Relaxed structures from a DFT study of interstitial B in BeO (P63mc)

They can include metastable forms and reference structures, such as a clean host or a free molecule. Learned potentials proposed many of the starting structures, and made any amorphous part.

A periodic cell (BBe112O112, atomic moments summing to 0.8 μB), relaxed in r2SCAN:
225
Lattice="-1.3454 11.6517 -4.3705 -9.4179 6.991 4.3705 9.4179 -2.3303 8.741" pbc="T T T"
O -1.346 8.556 -2.717
O 0.088 10.769 -2.726
O -2.695 10.924 -2.698
O -4.192 13.199 -2.723
Be -1.324 10.115 -2.176
Be -2.977 12.394 -2.022
O -0.007 3.141 -0.604
O -1.348 5.457 -0.544
O -2.688 7.78 -0.538
O 0.004 7.775 -0.534
O -4.048 10.09 -0.53
O -1.343 10.106 -0.525
O 1.363 10.088 -0.528
O -5.411 12.425 -0.52
O -6.722 14.751 -0.533
O -2.78 12.374 -0.412
Be -1.351 3.906 -0.005
Be -2.693 6.231 -0.004
Be -0.002 6.222 0.001
Be -4.037 8.544 -0.001
Be 1.354 8.54 0.006
Be -1.341 8.551 0.001
Be -2.705 10.845 0.049
Be -5.39 10.875 0.007
Be 0.008 10.867 0.018
Be -6.742 13.203 0.009
Be -8.061 15.527 -0.002
Be -4.078 13.209 0.059
B 0.29 1.392 1.394
O -1.414 4.029 1.648
O -5.383 6.221 1.642
O -2.715 6.265 1.648
O -6.695 8.559 1.605
O -4.035 8.56 1.648
O -8.065 10.883 1.635
O -1.346 13.207 1.645
O -4.057 3.9 1.654
O 1.305 3.872 1.675
O 0.001 6.239 1.658
O 2.69 6.215 1.658
O 4.039 8.546 1.656
O -1.34 8.556 1.654
O 1.353 8.551 1.655
O -5.382 10.878 1.659
O -2.692 10.861 1.686
O 0.002 10.875 1.66
O 2.692 10.88 1.653
O -9.42 13.208 1.652
O -6.729 13.196 1.661
O -4.053 13.212 1.689
O -8.048 15.499 1.652
O -5.377 15.529 1.656
Be 1.637 0.613 2.232
O -0.611 1.911 2.151
Be -2.716 3.126 2.186
Be 2.691 3.088 2.197
Be 4.037 5.438 2.191
Be -4.041 5.452 2.183
Be -1.384 5.524 2.189
Be 1.35 5.461 2.193
Be -5.369 7.771 2.175
Be -2.696 7.797 2.187
Be 0.007 7.786 2.19
Be 2.694 7.773 2.19
Be -6.727 10.098 2.178
Be -4.043 10.1 2.202
Be -1.342 10.101 2.202
Be 1.348 10.104 2.189
Be 4.033 10.101 2.184
Be -8.076 12.429 2.191
Be -5.389 12.423 2.206
Be -2.691 12.429 2.19
Be -0.001 12.434 2.183
Be -6.715 14.739 2.192
Be -9.415 14.761 2.185
Be -4.041 14.761 2.21
Be -8.016 17.026 2.189
Be -0.109 3.381 2.349
O -7.954 7.703 3.659
O 4.058 0.773 3.845
O -2.685 3.106 3.848
O 2.692 3.109 3.846
O 5.385 3.111 3.838
O -6.7 5.416 3.822
O -4.022 5.437 3.835
O 4.042 5.445 3.84
O -1.352 5.471 3.849
O 1.356 5.46 3.844
O -5.346 7.761 3.825
O -2.68 7.783 3.837
O 0.005 7.78 3.84
O 2.695 7.776 3.838
O 5.389 7.777 3.843
O -6.736 10.089 3.84
O -4.043 10.102 3.85
O -1.345 10.103 3.848
O 1.341 10.104 3.835
O 4.024 10.1 3.827
O -8.076 12.425 3.847
O -2.692 12.432 3.843
O 0 12.433 3.835
O -6.721 14.751 3.844
O -4.039 14.758 3.85
O 1.378 0.763 3.856
O -5.387 12.423 3.852
O 0.008 3.217 3.958
Be -9.337 8.503 4.009
Be -0.017 1.567 4.345
Be -8.036 6.207 4.343
Be -6.7 8.522 4.344
Be 4.047 -0.779 4.377
Be 2.706 1.557 4.389
Be 5.393 1.558 4.376
Be -4.034 3.884 4.372
Be -1.367 3.923 4.426
Be 1.37 3.918 4.418
Be 4.042 3.888 4.369
Be -5.364 6.207 4.363
Be -2.691 6.233 4.377
Be 0.003 6.23 4.378
Be 2.7 6.227 4.373
Be 5.389 6.224 4.369
Be -4.021 8.549 4.372
Be -1.338 8.553 4.376
Be 1.348 8.554 4.371
Be 4.037 8.552 4.369
Be 6.736 8.576 4.367
Be -8.093 10.86 4.369
Be -5.392 10.87 4.382
Be -2.693 10.88 4.375
Be -0.003 10.882 4.373
Be 2.681 10.878 4.369
Be 5.367 10.876 4.366
Be -6.73 13.2 4.379
Be -4.038 13.203 4.379
Be -1.346 13.207 4.37
Be -5.379 15.533 4.379
O 6.718 -0.768 6.006
O 2.699 1.557 6.029
O 5.387 1.56 6.025
O 4.045 3.888 6.018
O 6.728 3.894 6.018
O -5.347 6.199 6.023
O -2.681 6.22 6.027
O 0.006 6.218 6.028
O 2.696 6.218 6.022
O 5.386 6.224 6.019
O -6.587 8.528 6.017
O -3.991 8.549 6.023
O 1.343 8.547 6.02
O 4.024 8.541 6.024
O -1.332 8.55 6.025
O -5.39 10.878 6.031
O -2.695 10.883 6.025
O -0.016 10.882 6.023
O 2.639 10.877 6.02
O -4.038 13.207 6.029
O -1.348 13.208 6.022
O 1.341 13.203 6.017
O -2.689 15.529 6.006
O -1.359 3.896 6.055
O 1.366 3.896 6.051
Be 0.003 3.109 6.55
Be 4.043 5.438 6.549
Be -1.341 14.762 6.545
Be 4.042 0.78 6.56
Be 6.729 0.781 6.555
Be 2.706 3.109 6.562
Be 5.388 3.113 6.556
Be 8.07 3.118 6.552
Be -4.016 5.428 6.558
Be -1.341 5.447 6.567
Be 1.354 5.444 6.564
Be 6.731 5.447 6.554
Be -5.295 7.757 6.562
Be -2.667 7.773 6.558
Be 0.005 7.772 6.556
Be 2.686 7.768 6.552
Be 5.369 7.761 6.56
Be -4.033 10.102 6.558
Be -1.352 10.106 6.556
Be 1.317 10.102 6.556
Be 3.946 10.097 6.56
Be -2.69 12.434 6.558
Be -0.004 12.434 6.557
Be 2.679 12.431 6.555
Be -4.033 14.761 6.559
O 8.046 -1.558 8.136
O 4.04 0.778 8.209
O 6.728 0.781 8.211
O -0.001 3.103 8.196
O 2.703 3.102 8.201
O 5.387 3.112 8.206
O -4.028 5.432 8.209
O -1.342 5.442 8.211
O 1.351 5.442 8.207
O 4.045 5.435 8.194
O -2.683 7.772 8.205
O 0.001 7.772 8.205
O 2.688 7.773 8.196
O -1.349 10.106 8.205
O 1.332 10.103 8.207
O -2.686 12.438 8.209
O 0.001 12.434 8.21
O -1.337 14.775 8.207
Be 2.693 1.552 8.739
Be 5.381 1.56 8.745
Be -1.342 3.88 8.733
Be 1.35 3.871 8.713
Be 4.04 3.885 8.735
Be -2.691 6.22 8.735
Be 0.003 6.218 8.732
Be 2.707 6.223 8.717
Be -1.346 8.554 8.732
Be 1.347 8.551 8.731
Be -2.69 10.884 8.74
Be -0.006 10.881 8.742
Be -1.341 13.219 8.743
O 1.351 3.856 10.343
O 0.007 6.215 10.38
O -1.353 8.556 10.375
Be 1.404 5.407 10.822
Be 2.697 3.101 10.913
Be -1.368 5.429 10.878
Be -0.001 7.799 10.879

A periodic cell (BBe112O112, charge +2, atomic moments summing to 0.7 μB), relaxed in r2SCAN:
225
Lattice="-1.3454 11.6517 -4.3705 -9.4179 6.991 4.3705 9.4179 -2.3303 8.741" pbc="T T T"
B -1.349 11.651 -3.114
O -1.345 8.522 -2.712
O -2.56 10.95 -2.667
O -0.133 10.951 -2.672
O -4.055 13.216 -2.712
Be -1.346 9.904 -2.013
Be -2.859 12.526 -2.012
O 0.001 3.091 -0.54
O -1.344 5.424 -0.528
O -2.687 7.76 -0.525
O -0.001 7.756 -0.523
O -4.03 10.102 -0.538
O -1.345 10.073 -0.469
O 1.338 10.098 -0.537
O -5.386 12.435 -0.525
O -2.711 12.44 -0.469
O -6.738 14.765 -0.528
Be 0 1.534 -0.225
Be -1.352 3.877 -0.007
Be -2.693 6.198 0.007
Be 0.002 6.195 0.009
Be -4.035 8.529 0.014
Be 1.346 8.526 0.019
Be -5.395 10.883 0.013
Be -6.743 13.21 0.007
Be -8.083 15.531 -0.008
Be -1.343 8.496 0.059
Be -2.707 10.864 0.056
Be 0.015 10.863 0.057
Be -4.077 13.23 0.055
O -5.381 6.217 1.648
O 4.033 8.545 1.648
O -6.71 8.555 1.622
O -8.071 10.873 1.647
O -0.001 1.401 1.7
O -4.041 3.888 1.657
O -1.339 3.862 1.658
O 1.338 3.862 1.657
O -2.692 6.207 1.657
O 0.001 6.204 1.659
O 2.691 6.21 1.656
O -4.032 8.544 1.653
O -1.345 8.532 1.676
O 1.345 8.542 1.657
O -5.38 10.878 1.653
O -2.695 10.871 1.669
O 0.003 10.871 1.67
O 2.687 10.875 1.653
O -9.417 13.198 1.656
O -6.734 13.206 1.657
O -4.048 13.21 1.672
O -1.345 13.208 1.669
O -5.391 15.54 1.655
O -8.088 15.551 1.657
Be -2.716 3.136 2.199
Be 2.716 3.135 2.199
Be 0 3.22 2.232
Be -4.041 5.442 2.19
Be -1.35 5.449 2.194
Be 1.353 5.449 2.193
Be 4.042 5.441 2.188
Be -5.376 7.77 2.177
Be -2.694 7.761 2.202
Be 0.005 7.761 2.204
Be 2.691 7.766 2.189
Be -6.723 10.102 2.176
Be -4.042 10.095 2.202
Be -1.345 10.091 2.211
Be 1.35 10.093 2.203
Be 4.03 10.1 2.176
Be -8.073 12.421 2.188
Be -5.39 12.428 2.2
Be -2.698 12.43 2.204
Be 0.007 12.43 2.204
Be -9.406 14.721 2.199
Be -6.721 14.747 2.192
Be -4.042 14.765 2.195
Be -7.975 17.031 2.232
Be 1.512 0.872 2.357
O -8.027 7.794 3.748
O 4.038 0.779 3.844
O -2.7 3.112 3.846
O 0 3.101 3.834
O 2.698 3.11 3.845
O 5.384 3.108 3.84
O -6.741 5.445 3.83
O -4.048 5.443 3.842
O -1.347 5.434 3.839
O 1.351 5.435 3.839
O 4.046 5.445 3.84
O -5.379 7.772 3.835
O -2.691 7.765 3.843
O 0.006 7.763 3.843
O 2.701 7.77 3.839
O 5.395 7.776 3.828
O -6.722 10.1 3.836
O -4.038 10.097 3.844
O -1.345 10.095 3.845
O 1.347 10.094 3.843
O 4.031 10.1 3.835
O -8.073 12.416 3.843
O -5.385 12.428 3.842
O -2.695 12.426 3.837
O 0.003 12.425 3.837
O -6.733 14.757 3.839
O -4.041 14.762 3.836
O 1.363 0.786 3.9
Be -8.089 6.223 4.147
Be 6.743 8.554 4.14
Be -6.699 8.561 4.345
Be 4.047 -0.771 4.385
Be 0 1.573 4.426
Be 2.73 1.577 4.425
Be 5.394 1.559 4.374
Be -4.052 3.894 4.376
Be -1.359 3.895 4.386
Be 1.36 3.895 4.386
Be 4.05 3.893 4.375
Be -5.384 6.224 4.362
Be -2.694 6.217 4.374
Be 0.002 6.216 4.376
Be 2.698 6.219 4.371
Be 5.391 6.211 4.361
Be -4.028 8.547 4.373
Be -1.342 8.541 4.376
Be 1.348 8.543 4.374
Be 4.036 8.551 4.362
Be -8.065 10.869 4.364
Be -5.375 10.88 4.375
Be -2.69 10.872 4.376
Be 0 10.87 4.376
Be 2.682 10.876 4.374
Be -6.727 13.2 4.376
Be -4.038 13.205 4.368
Be -1.345 13.194 4.355
Be -5.385 15.536 4.367
O 6.71 -0.768 5.993
O 2.701 1.558 6.042
O 5.382 1.554 6.023
O -1.349 3.884 6.023
O 1.349 3.884 6.023
O 4.043 3.888 6.023
O 6.726 3.878 6.025
O -5.406 6.218 6.025
O -2.697 6.216 6.022
O 0.001 6.215 6.021
O 2.699 6.218 6.022
O 5.399 6.232 6.025
O -4.033 8.545 6.023
O -1.343 8.546 6.021
O 1.351 8.547 6.022
O 4.061 8.549 6.025
O -6.709 8.554 6.029
O -5.379 10.878 6.027
O -2.692 10.871 6.022
O 0 10.872 6.023
O 2.686 10.875 6.027
O -4.035 13.204 6.019
O -1.345 13.187 5.996
O 1.345 13.203 6.02
O -2.695 15.534 6
Be 6.723 0.781 6.545
Be -1.345 5.443 6.55
Be 1.345 5.442 6.549
Be 0 7.772 6.55
Be -2.69 12.418 6.546
Be 0 12.418 6.546
Be -1.345 14.729 6.465
Be -4.049 14.751 6.52
Be 4.044 0.776 6.569
Be 0 3.115 6.563
Be 2.698 3.113 6.565
Be 5.381 3.1 6.56
Be 8.071 3.099 6.557
Be -4.025 5.437 6.556
Be 4.031 5.428 6.554
Be 6.715 5.4 6.568
Be 5.287 7.713 6.6
Be -5.344 7.775 6.569
Be -2.682 7.773 6.553
Be 2.677 7.768 6.553
Be -4.028 10.1 6.561
Be -1.345 10.096 6.556
Be 1.336 10.098 6.559
Be 3.998 10.105 6.569
Be 2.683 12.429 6.558
O 8.027 -1.527 8.118
O -1.345 14.707 8.12
O 4.037 0.774 8.214
O 6.722 0.778 8.208
O 0 3.107 8.203
O 2.694 3.11 8.206
O 5.381 3.104 8.211
O -4.045 5.439 8.2
O -1.348 5.441 8.198
O 1.351 5.442 8.197
O 4.045 5.44 8.199
O -2.69 7.772 8.2
O 0.003 7.77 8.199
O 2.697 7.774 8.198
O -1.345 10.096 8.208
O 1.344 10.098 8.209
O -2.69 12.423 8.207
O 0 12.422 8.207
Be 6.697 -0.761 8.714
Be 2.691 1.552 8.738
Be 5.374 1.556 8.743
Be -1.35 3.885 8.715
Be 1.35 3.885 8.715
Be 4.039 3.884 8.736
Be -2.698 6.223 8.72
Be 0.001 6.222 8.71
Be 2.701 6.221 8.72
Be -1.344 8.545 8.731
Be 1.345 8.547 8.733
Be -2.688 10.866 8.739
Be -0.002 10.864 8.739
Be -1.345 13.171 8.714
O 1.35 3.882 10.37
O 0 6.22 10.368
O -1.347 8.544 10.388
Be -1.37 5.453 10.834
Be 1.37 5.452 10.834
Be 2.703 3.098 10.892
Be -0.001 7.782 10.89

A periodic cell (BBe52O52, charge +3), relaxed in r2SCAN:
105
Lattice="6.7271 6.991 0 -2.6908 9.3213 0 4.0363 2.3303 8.741" pbc="T T T"
Be 0.009 1.531 0.021
Be 1.352 3.872 0.03
Be 0.051 6.188 0.018
Be 2.717 6.187 0.018
Be 5.434 6.204 0.017
Be -1.316 8.489 0.02
Be 1.397 8.454 0.038
Be 4.056 8.467 0.034
Be 5.451 10.88 0.036
Be 4.135 13.189 0.036
Be 1.312 11.656 1.119
O 2.658 10.887 1.512
O 0.103 10.873 1.645
O 1.389 13.101 1.643
O 1.356 3.864 1.679
O 0.037 6.185 1.671
O 2.741 6.167 1.668
O 5.419 6.181 1.666
O -1.303 8.53 1.671
O 1.384 8.481 1.673
O 4.064 8.519 1.666
O 6.769 8.516 1.669
O 5.396 10.843 1.669
O 4.099 13.19 1.674
Be 1.373 5.43 2.214
Be 4.081 5.467 2.225
Be 0.017 7.714 2.215
Be 2.74 7.709 2.227
Be 5.421 7.733 2.218
Be -1.36 10.048 2.223
Be 4.149 10.013 2.234
Be 6.742 10.065 2.221
Be 5.446 12.398 2.22
Be 4.085 14.756 2.22
Be 2.576 3.169 2.342
Be 1.342 9.892 2.311
Be 2.857 12.51 2.307
O 4.079 5.393 3.843
O 8.121 7.744 3.844
O 4.06 10.072 3.832
O 2.714 3.084 3.883
O 1.384 5.404 3.854
O 0.036 7.739 3.857
O 2.73 7.726 3.861
O 5.418 7.737 3.853
O 1.389 10.056 3.857
O 6.754 10.07 3.857
O 2.738 12.397 3.86
O 5.417 12.399 3.858
O 4.079 14.729 3.865
Be 1.351 3.865 4.42
Be 4.069 3.865 4.415
Be 2.731 6.176 4.394
Be 5.421 6.189 4.394
Be 1.39 8.484 4.41
Be 4.074 8.504 4.399
Be 6.756 8.518 4.393
Be 0.032 10.843 4.413
Be 2.735 10.834 4.408
Be 5.415 10.845 4.392
Be 4.094 13.186 4.407
Be 6.77 13.174 4.361
Be 5.422 15.51 4.384
O 4.07 3.853 6.04
O 4.075 8.516 6.043
O 6.767 8.516 6.036
O 2.721 10.835 6.035
O 5.418 10.848 6.049
O 6.765 13.172 6.018
O 6.769 17.841 6.038
O 2.727 6.179 6.051
O 5.423 6.179 6.05
O 1.379 8.504 6.052
O 8.101 10.853 6.058
O 4.08 13.171 6.069
O 5.427 15.502 6.061
Be 8.113 7.766 6.538
Be 2.7 12.378 6.54
Be 5.436 12.39 6.483
Be 8.112 12.4 6.5
Be 4.068 14.735 6.528
Be 6.775 14.713 6.484
Be 2.724 3.081 6.575
Be 4.075 5.405 6.573
Be 2.741 7.738 6.571
Be 5.42 7.741 6.569
Be 1.378 10.062 6.573
Be 4.071 10.065 6.572
Be 6.761 10.059 6.57
O 4.06 5.409 8.235
O 2.734 7.74 8.232
O 5.428 7.73 8.23
O 8.122 7.766 8.205
O 4.085 10.088 8.232
O 6.758 10.066 8.23
O 9.44 10.089 8.233
O 2.698 12.371 8.204
O 8.098 17.035 8.231
O 6.804 5.38 8.266
O 5.528 12.471 8.26
O 8.012 12.456 8.251
O 6.759 14.593 8.258
Be 3.96 13.125 8.594
Be 5.408 15.619 8.601
B 6.825 13.14 8.656

A periodic cell (BBe52O52, charge -1), relaxed in r2SCAN:
105
Lattice="6.7271 6.991 0 -2.6908 9.3213 0 4.0363 2.3303 8.741" pbc="T T T"
Be 0.003 1.552 0.008
Be 1.338 3.893 0.035
Be 0.01 6.216 0.018
Be 2.688 6.222 0.03
Be 5.36 6.211 0.042
Be 4.011 8.55 0.042
Be 1.329 8.554 0.024
Be 5.367 10.893 0.029
O 4.195 13.271 1.451
O 3.998 3.901 1.569
O 2.702 10.889 1.626
O 1.347 3.896 1.68
O 0.04 6.224 1.66
O 2.702 6.219 1.679
O 5.38 6.201 1.685
O 4.025 8.545 1.675
O -1.32 8.58 1.663
O 1.357 8.56 1.664
O 6.717 8.557 1.687
O 0.014 10.902 1.674
O 5.363 10.889 1.669
Be 2.793 12.508 1.872
Be 2.708 3.128 2.206
Be 1.36 5.445 2.209
Be 4.054 5.4 2.246
Be 0.006 7.787 2.19
Be 2.689 7.771 2.212
Be 5.383 7.763 2.204
Be -1.333 10.126 2.197
Be 1.353 10.121 2.215
Be 4.024 10.102 2.219
Be 6.717 10.109 2.199
Be 5.407 12.45 2.153
Be 4.066 14.774 2.173
O 3.005 13.002 3.261
O -0.006 7.754 3.85
O 4.076 9.994 3.848
O 6.705 10.109 3.849
O 5.423 12.439 3.814
O 2.649 3.147 3.87
O 1.342 5.444 3.864
O 3.99 5.487 3.904
O 5.395 7.75 3.853
O 2.68 7.769 3.865
O 8.09 7.825 3.859
O 1.288 9.998 3.855
O 4.13 14.908 3.853
B 2.436 12.257 4.225
Be 4.192 13.365 4.288
Be 1.297 3.889 4.391
Be 2.669 6.242 4.402
Be 5.387 6.207 4.39
Be 1.316 8.506 4.392
Be 4.066 8.495 4.389
Be 6.724 8.557 4.382
Be 0.026 10.911 4.396
Be 5.338 10.876 4.375
Be 6.733 13.202 4.378
Be 5.424 15.614 4.391
Be 2.712 10.613 4.483
Be 3.838 4.028 4.669
O 4.015 13.222 5.944
O 2.642 6.249 6.049
O 1.309 8.529 6.046
O 4.043 8.522 6.039
O 6.711 8.552 6.04
O 5.34 10.875 6.032
O 8.003 10.883 6.05
O 6.69 13.202 6.031
O 5.374 15.555 6.044
O 5.355 6.214 6.053
O 9.401 8.576 6.05
Be 2.522 12.423 6.137
O 2.673 10.726 6.151
O 3.818 4.009 6.269
Be 5.32 12.424 6.55
Be 4 14.75 6.55
Be 2.681 7.78 6.556
Be 5.38 7.762 6.575
Be 8.06 7.786 6.568
Be 1.307 10.094 6.595
Be 4.024 10.075 6.617
Be 6.68 10.108 6.571
Be 8.039 12.436 6.576
Be 6.698 14.75 6.563
Be 3.981 5.507 6.664
Be 9.321 10.111 6.665
O 6.7 5.439 8.191
O 2.714 7.768 8.175
O 5.392 7.772 8.226
O 8.055 7.782 8.207
O 6.704 10.105 8.227
O 5.356 12.431 8.202
O 8.06 12.433 8.222
O 6.722 14.763 8.206
O 8.036 17.123 8.205
O 4.02 5.482 8.284
O 4.043 10.089 8.25
O 9.363 10.09 8.288
O 2.671 12.446 8.27
Be 8.124 15.579 8.647
Be 2.68 10.92 8.728
Be 3.992 13.202 8.736
Be 6.704 13.195 8.725
Be 5.34 15.547 8.705

A periodic cell (BBe52O52, charge +3), relaxed in r2SCAN:
105
Lattice="6.7271 6.991 0 -2.6908 9.3213 0 4.0363 2.3303 8.741" pbc="T T T"
Be 0.022 1.552 0.009
Be 1.35 3.849 0.03
Be -0.015 6.223 0.03
Be -1.291 8.553 0.03
Be 1.349 8.57 0.046
Be 0.015 10.879 0.036
Be 2.687 10.903 0.028
Be 5.411 10.902 0.027
Be 1.359 13.186 0.049
Be 4.055 13.19 0.027
Be 4.044 6.96 0.978
O 2.779 6.25 1.647
O 1.351 3.881 1.688
O 4.054 3.885 1.698
O 0.029 6.219 1.681
O 5.348 6.37 1.729
O 4.161 8.422 1.709
O -1.334 8.547 1.686
O 6.634 8.485 1.745
O 1.37 8.557 1.696
O -0.005 10.875 1.695
O 2.713 10.866 1.68
O 5.391 10.878 1.683
O 4.043 13.231 1.679
Be 2.693 3.089 2.235
Be 1.308 5.413 2.231
Be 0.01 7.767 2.23
Be 1.355 10.119 2.236
Be 6.726 10.141 2.246
Be 4.055 10.18 2.238
Be 2.72 12.424 2.232
Be 5.396 12.445 2.224
Be 4.114 14.734 2.239
Be 4.023 5.314 2.345
Be 2.591 7.803 2.333
B 5.467 7.806 2.307
Be -1.298 10.069 2.25
O 5.412 7.784 3.765
O 2.706 3.11 3.884
O 1.374 5.45 3.853
O 4.048 5.429 3.896
O 0.011 7.777 3.867
O 2.7 7.771 3.886
O 8.09 7.769 3.883
O 1.362 10.102 3.879
O 4.061 10.096 3.85
O 6.748 10.109 3.874
O 2.714 12.429 3.869
O 5.399 12.433 3.864
O 4.044 14.765 3.857
Be 1.368 3.903 4.396
Be 4.064 3.857 4.425
Be 2.699 6.216 4.434
Be 5.404 6.169 4.415
Be 1.336 8.555 4.428
Be 4.013 8.582 4.412
Be 6.787 8.578 4.406
Be 0.028 10.875 4.397
Be 2.711 10.883 4.403
Be 5.399 10.894 4.412
Be 4.058 13.199 4.417
Be 6.734 13.22 4.404
Be 5.398 15.529 4.413
O 5.395 6.215 6.031
O 4.058 8.55 6.028
O 2.731 10.88 6.047
O 6.741 13.226 6.048
O 4.06 3.879 6.061
O 2.714 6.224 6.055
O 1.363 8.541 6.056
O 6.733 8.547 6.05
O 9.438 8.541 6.077
O 5.414 10.887 6.062
O 8.09 10.889 6.065
O 4.054 13.216 6.064
O 5.388 15.549 6.062
Be 2.719 3.121 6.507
Be 5.363 7.749 6.548
Be 8.079 7.761 6.529
Be 1.418 10.078 6.532
Be 6.739 10.11 6.53
Be 8.082 12.483 6.54
Be 4.049 5.435 6.585
Be 2.707 7.775 6.584
Be 4.071 10.109 6.583
Be 2.725 12.429 6.589
Be 5.4 12.449 6.589
Be 4.052 14.757 6.595
Be 6.737 14.77 6.588
O 6.745 5.449 8.25
O 5.347 7.735 8.208
O 2.704 7.772 8.236
O 4.08 10.1 8.241
O 9.414 10.087 8.233
O 5.401 12.43 8.248
O 8.087 12.486 8.211
O 6.732 14.781 8.246
O 8.149 17.07 8.206
O 4.041 5.416 8.254
O 8.095 7.832 8.286
O 6.795 10.083 8.278
O 2.695 12.434 8.257
Be 9.549 8.504 8.43
Be 8.108 10.997 8.502
Be 6.611 8.481 8.606

A periodic cell (BBe52O52, charge +3), relaxed in HSE06:
105
Lattice="6.7271 6.991 0 -2.6908 9.3213 0 4.0363 2.3303 8.741" pbc="T T T"
Be -0.018 1.57 0.031
Be 1.309 3.891 0.04
Be -0.028 6.22 0.042
Be 2.622 6.242 0.04
Be 5.386 6.249 0.038
Be 1.327 8.551 0.034
Be 4.023 8.557 0.044
Be -0.015 10.881 0.028
Be 5.362 10.874 0.047
Be 1.322 13.173 0.042
Be -1.342 8.56 0.051
Be 2.676 10.849 0.066
Be 4.032 13.191 0.069
O 1.316 3.899 1.679
O 4.02 3.904 1.66
O -0.024 6.228 1.696
O 2.674 6.211 1.661
O 5.346 6.221 1.657
O -1.37 8.549 1.714
O 1.332 8.546 1.704
O 4.031 8.551 1.683
O 6.706 8.553 1.68
O -0.015 10.893 1.698
O 2.664 10.868 1.707
O 5.362 10.882 1.695
O 4.013 13.195 1.69
Be -1.375 10.123 2.135
Be 2.666 3.161 2.169
Be 1.319 5.447 2.216
Be 4.011 5.446 2.214
Be -0.009 7.766 2.163
Be 2.71 7.756 2.178
Be 5.365 7.778 2.212
Be 1.33 10.099 2.172
Be 4.025 10.102 2.229
Be 6.702 10.11 2.217
Be 2.667 12.424 2.222
Be 5.363 12.426 2.231
Be 3.971 14.734 2.167
O 2.667 3.171 3.839
O 2.733 7.743 3.842
O 3.963 14.733 3.836
O 4.018 5.44 3.865
O 1.312 5.467 3.876
O -0.027 7.836 3.926
O 5.396 7.771 3.883
O 8.076 7.766 3.857
O 1.273 10.08 3.924
O 4.009 10.099 3.887
O 6.714 10.091 3.889
O 2.658 12.416 3.877
O 5.364 12.438 3.886
Be -0.038 10.999 4.134
Be 5.252 15.504 4.064
Be 1.459 8.48 4.238
Be 1.307 3.92 4.399
Be 4.032 3.905 4.402
Be 2.682 6.193 4.402
Be 5.336 6.22 4.403
Be 4.058 8.553 4.402
Be 6.713 8.556 4.383
Be 2.69 10.888 4.426
Be 5.362 10.877 4.41
Be 4.006 13.181 4.404
Be 6.696 13.192 4.428
Be 6.723 16.282 5.331
O 1.259 8.588 6.025
O 4.008 3.869 6.055
O 2.668 6.226 6.054
O 5.367 6.213 6.056
O 9.29 8.418 6.082
O 4.035 8.546 6.057
O 6.821 8.484 6.114
O 2.671 10.881 6.078
O 5.378 10.862 6.067
O 8.059 10.881 6.055
O 4.026 13.223 6.058
O 6.699 13.213 6.075
O 5.415 15.701 6.105
Be 2.665 3.185 6.611
Be 4.01 5.436 6.596
Be 2.731 7.74 6.606
Be 5.34 7.739 6.619
Be 4.042 10.099 6.61
Be 6.725 10.143 6.622
Be 2.677 12.445 6.607
Be 5.356 12.416 6.609
Be 8.063 12.432 6.608
Be 3.955 14.733 6.611
B 7.991 7.807 6.667
Be 1.438 10.128 6.709
Be 6.739 14.65 6.716
O 8.041 7.78 8.121
O 4.014 5.442 8.235
O 6.712 5.448 8.23
O 2.665 7.775 8.228
O 5.355 7.772 8.239
O 6.71 10.106 8.247
O 9.401 10.096 8.223
O 8.054 12.431 8.247
O 4.019 10.103 8.256
O 2.676 12.436 8.254
O 5.361 12.431 8.255
O 6.714 14.752 8.273
O 8.064 17.093 8.273

A periodic cell (BBe52O52, charge +2, net moment 1 μB), relaxed in HSE06:
105
Lattice="6.7271 6.991 0 -2.6908 9.3213 0 4.0363 2.3303 8.741" pbc="T T T"
B 6.722 6.991 1.27
O 1.342 3.872 1.661
O 4.052 3.907 1.66
O -0.01 6.223 1.657
O 2.704 6.219 1.659
O 5.516 6.294 1.706
O 6.725 8.387 1.7
O 1.319 8.546 1.659
O -1.485 8.625 1.696
O 4.014 8.554 1.661
O 0.02 10.889 1.662
O 2.692 10.874 1.657
O 5.392 10.851 1.658
O 4.041 13.182 1.661
Be 2.707 3.126 2.196
Be 1.346 5.44 2.19
Be 3.952 5.396 2.23
Be 0.083 7.712 2.231
Be 2.669 7.773 2.199
Be 1.37 10.101 2.2
Be 4.022 10.116 2.202
Be 6.73 10.196 2.231
Be 2.685 12.406 2.199
Be 5.39 12.404 2.199
Be 5.219 7.863 2.359
Be -1.186 10.19 2.351
Be 4.036 14.574 2.353
O 2.697 3.114 3.837
O 1.347 5.441 3.828
O 4.044 5.447 3.833
O -0.012 7.767 3.831
O 2.688 7.769 3.838
O 1.346 10.097 3.842
O 4.037 10.094 3.844
O 6.728 10.088 3.831
O 2.696 12.428 3.842
O 5.386 12.418 3.838
O 5.363 7.779 3.903
O 8.089 7.779 3.897
O 4.038 14.741 3.897
Be 1.347 3.895 4.372
Be 4.043 3.886 4.371
Be 2.681 6.221 4.384
Be 5.371 6.21 4.426
Be 1.346 8.54 4.374
Be 4.003 8.56 4.425
Be 6.725 8.56 4.425
Be 0.029 10.893 4.405
Be 2.695 10.872 4.367
Be 5.376 10.871 4.387
Be 4.048 13.172 4.409
Be 6.727 13.193 4.385
Be 5.394 15.527 4.422
O 4.04 3.892 6.009
O 2.692 6.212 6.023
O 5.383 6.215 6.046
O 1.343 8.525 6.004
O 4.027 8.546 6.048
O 6.726 8.55 6.045
O 9.423 8.549 6.027
O 2.696 10.873 6.01
O 5.38 10.873 6.026
O 8.056 10.885 6.001
O 4.055 13.207 6.022
O 6.727 13.205 6.022
O 5.387 15.537 6.041
Be 2.669 3.13 6.489
Be 4.034 5.448 6.547
Be 1.352 10.068 6.492
Be 4.044 10.097 6.548
Be 2.713 12.438 6.493
Be 2.686 7.759 6.563
Be 5.378 7.771 6.577
Be 8.067 7.767 6.552
Be 6.721 10.107 6.564
Be 5.392 12.426 6.564
Be 8.068 12.433 6.554
Be 6.731 14.749 6.564
Be 4.043 14.758 6.57
O 9.37 10.13 8.128
O 2.736 12.455 8.133
O 8.076 17.032 8.131
O 4.04 5.422 8.212
O 6.738 5.449 8.221
O 2.695 7.751 8.217
O 5.382 7.768 8.224
O 8.086 7.781 8.214
O 4.022 10.103 8.214
O 6.713 10.102 8.217
O 5.387 12.429 8.217
O 8.07 12.43 8.21
O 6.728 14.753 8.216
Be 4.036 3.861 8.534
Be 9.443 8.56 8.526
Be 2.67 10.886 8.536
Be 5.387 6.213 8.738
Be 4.031 8.539 8.735
Be 6.726 8.552 8.738
Be 5.372 10.881 8.736
Be 8.044 10.89 8.719
Be 4.063 13.221 8.719
Be 6.729 13.204 8.738
Be 9.416 13.192 8.734
Be 5.395 15.542 8.737
Be 8.076 15.503 8.72
